HfSnPt2S8 (C2/m)

HfSnPt2S8 was derived from TiPtSe4 (P2/m; itself made from PtSe2 by substitution) by replacing Ti by Hf, then replacing Se by S, then replacing 50% of the Hf by Sn in an ordered pattern.

The geometry is from PBE+D3(BJ) (GPAW, 550 eV cutoff) under symmetry constraints. Single-point runs followed with the hybrid HSE06@PBE (GPAW) and GLLB-SC (GPAW).

Computing times, on virtual CPUs of a shared server
Method | k-points | One run
PBE+D3(BJ) (GPAW) | 5×5×5 | 3.1 min on 4 CPUs
GLLB-SC (GPAW) | 5×5×5 | 3 min on 4 CPUs
HSE06@PBE (GPAW) | 3×3×3 | 4.6 min on 4 CPUs
One run is the wall time to compute the 12-atom cell from scratch, at fixed geometry with those k-points, plus any analysis of its bands, orbitals and charges, which differs between methods.

The HSE06@PBE k-mesh misses a band edge, which was reached by a step of 0.21 eV along the PBE+D3(BJ) bands. Spin-orbit coupling is left out of the properties listed below, though the crystal holds Pt. The formation energy's elemental references include the S8 molecule.

data_HfSnPt2S8
_symmetry_space_group_name_H-M 'C2/m'
_symmetry_Int_Tables_number 12
_cell_length_a 10.947
_cell_length_b 7.238
_cell_length_c 8.191
_cell_angle_alpha 90
_cell_angle_beta 131.81
_cell_angle_gamma 90
loop_
_atom_site_label
_atom_site_fract_x
_atom_site_fract_y
_atom_site_fract_z
Sn1 0 0 0.5
Hf1 0 0.5 0.5
S1 0.7056 0 0.1463
S2 0.1996 0 0.1461
S3 0.0414 0.2522 0.3182
Pt1 0.25 0.25 0

Property | Method and value
Band gap (eV) | PBE+D3(BJ) gives 0.54, HSE06@PBE gives 1.22, GLLB-SC gives 0.98
Formation energy (eV/atom) | PBE+D3(BJ) gives −0.733
Volume per atom (Å³) | PBE+D3(BJ) gives 20.16
Harmonic-mean hole mass (m_e) | PBE+D3(BJ) gives 0.63

In PBE+D3(BJ) the gap is nearly direct in this ordered cell; the valence edge is mainly S p; the conduction edge is mainly Pt d and S p.

Its PBE+D3(BJ) energy of mixing from HfPtS4 and SnPtS4 in the P2/m structure is +23 meV/atom.